Relaxed structures: Sn2Ge2SSe7

In Sn2Ge2SSe7, every Sn atom was replaced by Si or Pb. Each began in the structure of Sn2Ge2SSe7, and the atoms and the lattice relaxed within its symmetry.

Sn2Ge2SSe7 (Cm), relaxed in rev-vdW-DF2 (VASP):
{"group": "Cm", "cell": {"a": 24.921, "b": 3.73, "c": 6.467, "beta": 104.39}, "sites": [["Ge", "2a", 0.0013, 0.5, 0.4971], ["Ge", "2a", 0.2489, 0, 0.2505], ["S", "2a", 0.191, 0.5, 0.0404], ["Se", "2a", 0.0648, 0, 0.7163], ["Se", "2a", 0.0656, 0.5, 0.2378], ["Se", "2a", 0.183, 0, 0.5069], ["Se", "2a", 0.3121, 0.5, 0.4689], ["Se", "2a", 0.3145, 0, 0.9965], ["Se", "2a", 0.4342, 0, 0.751], ["Se", "2a", 0.4369, 0.5, 0.2838], ["Sn", "2a", 0.2484, 0.5, 0.7545], ["Sn", "2a", 0.4994, 0.5, 0.9962]]}

Pb2Ge2SSe7 (Cm), held on the lattice of Sn2Ge2SSe7, relaxed in rev-vdW-DF2 (VASP):
{"group": "Cm", "cell": {"a": 24.923, "b": 3.73, "c": 6.467, "beta": 104.39}, "sites": [["Ge", "2a", 0.0059, 0.5, 0.509], ["Ge", "2a", 0.2447, 0, 0.2391], ["Pb", "2a", 0.249, 0.5, 0.7482], ["Pb", "2a", 0.4981, 0.5, 0.0002], ["S", "2a", 0.1868, 0.5, 0.0384], ["Se", "2a", 0.0694, 0, 0.7235], ["Se", "2a", 0.0713, 0.5, 0.2588], ["Se", "2a", 0.1771, 0, 0.483], ["Se", "2a", 0.3118, 0.5, 0.4454], ["Se", "2a", 0.3172, 0, 0.0159], ["Se", "2a", 0.4309, 0, 0.7295], ["Se", "2a", 0.4377, 0.5, 0.3091]]}
